Relaxed structures: ZrTi2V6

Hydrostatic pressure was applied to ZrTi2V6. The atoms and the lattice relaxed at each pressure.

ZrTi2V6 (C2/m), at 5 GPa, relaxed in PBEsol:
{"group": "C2/m", "cell": {"a": 9.239, "b": 4.314, "c": 6.628, "beta": 105.01}, "sites": [["Ti", "4i", 0.1244, 0, 0.6574], ["V", "4i", 0.06, 0.5, 0.3433], ["V", "4i", 0.1732, 0.5, 0.9871], ["V", "4i", 0.2327, 0, 0.3401], ["Zr", "2a", 0, 0, 0]]}

ZrTi2V6 (C2/m), at 5 GPa, relaxed in r2SCAN:
{"group": "C2/m", "cell": {"a": 9.315, "b": 4.382, "c": 6.683, "beta": 105.46}, "sites": [["Ti", "4i", 0.126, 0, 0.6572], ["V", "4i", 0.0595, 0.5, 0.3433], ["V", "4i", 0.1737, 0.5, 0.9832], ["V", "4i", 0.2343, 0, 0.3414], ["Zr", "2a", 0, 0, 0]]}

ZrTi2V6 (C2/m), at 10 GPa, relaxed in PBEsol:
{"group": "C2/m", "cell": {"a": 9.15, "b": 4.272, "c": 6.561, "beta": 104.81}, "sites": [["Ti", "4i", 0.124, 0, 0.6571], ["V", "4i", 0.06, 0.5, 0.3423], ["V", "4i", 0.1718, 0.5, 0.9885], ["V", "4i", 0.2325, 0, 0.3387], ["Zr", "2a", 0, 0, 0]]}

ZrTi2V6 (C2/m), at 10 GPa, relaxed in r2SCAN:
{"group": "C2/m", "cell": {"a": 9.227, "b": 4.335, "c": 6.604, "beta": 105.01}, "sites": [["Ti", "4i", 0.1255, 0, 0.6561], ["V", "4i", 0.0597, 0.5, 0.3421], ["V", "4i", 0.1722, 0.5, 0.9857], ["V", "4i", 0.2341, 0, 0.3388], ["Zr", "2a", 0, 0, 0]]}

ZrTi2V6 (C2/m), at 15 GPa, relaxed in PBEsol:
{"group": "C2/m", "cell": {"a": 9.072, "b": 4.234, "c": 6.504, "beta": 104.7}, "sites": [["Ti", "4i", 0.1236, 0, 0.6569], ["V", "4i", 0.06, 0.5, 0.3415], ["V", "4i", 0.1708, 0.5, 0.9894], ["V", "4i", 0.2323, 0, 0.3377], ["Zr", "2a", 0, 0, 0]]}

ZrTi2V6 (C2/m), at 15 GPa, relaxed in r2SCAN:
{"group": "C2/m", "cell": {"a": 9.146, "b": 4.295, "c": 6.537, "beta": 104.72}, "sites": [["Ti", "4i", 0.1251, 0, 0.6553], ["V", "4i", 0.0598, 0.5, 0.3412], ["V", "4i", 0.171, 0.5, 0.9874], ["V", "4i", 0.234, 0, 0.3371], ["Zr", "2a", 0, 0, 0]]}
